Computed properties of Au2In4Ag3Sn (Amm2)

Au2In4Ag3Sn was modelled from AuIn2Sn2 (Fmm2; itself made from In by substitution) by replacing 75% of the Sn by Ag in an ordered pattern.

Structure relaxed by PBEsol in the program VASP. Relaxed separately: the machine-learned potential PET-OMAD-S.

Computing times, on virtual CPUs of a shared server
Method | k-points | Work | Runs | Total CPU time
PBEsol (VASP) | 7×7×7 | 5 cells of 10 atoms, relaxed | 54 | 9.6 h
PET-OMAD-S | n/a | 5 cells of 10 atoms, relaxed, some with phonons | 158 | 1.4 min
This crystal was computed as one of a series. A total includes any relaxation, mostly from another method's geometry, and further runs for band edges, spin states, other properties or references, whose cells and meshes can differ.

A machine-learned potential finds that this structure, once disturbed, distorts and gains at least 18 meV per atom. In a related crystal, the density of states within 0.4 eV of E_F still moved on a denser k-mesh. The density of states is a broadened average over interpolated bands, and can be 20% or more from the value at the Fermi level itself.

data_Au2In4Ag3Sn
_symmetry_space_group_name_H-M 'Amm2'
_symmetry_Int_Tables_number 38
_cell_length_a 4.428
_cell_length_b 4.436
_cell_length_c 20.851
_cell_angle_alpha 90
_cell_angle_beta 90
_cell_angle_gamma 90
loop_
_atom_site_label
_atom_site_fract_x
_atom_site_fract_y
_atom_site_fract_z
In1 0 0 0.9856
In2 0.5 0 0.4879
In3 0.5 0 0.1104
In4 0 0 0.6131
Ag1 0 0 0.2087
Ag2 0.5 0 0.7093
Sn1 0.5 0 0.3017
Ag3 0 0 0.7997
Au1 0 0 0.3923
Au2 0.5 0 0.8912

At 0 K, PET-OMAD-S finds it unstable against strain.

Property | Method and value
Formation energy (eV/atom) | PBEsol gives −0.031, PET-OMAD-S gives −0.033
Volume per atom (Å³) | PBEsol gives 20.48, PET-OMAD-S gives 20.40
Density of states within 0.4 eV of E_F (states/eV per atom) | PBEsol gives 0.37

It has no band gap in PBEsol.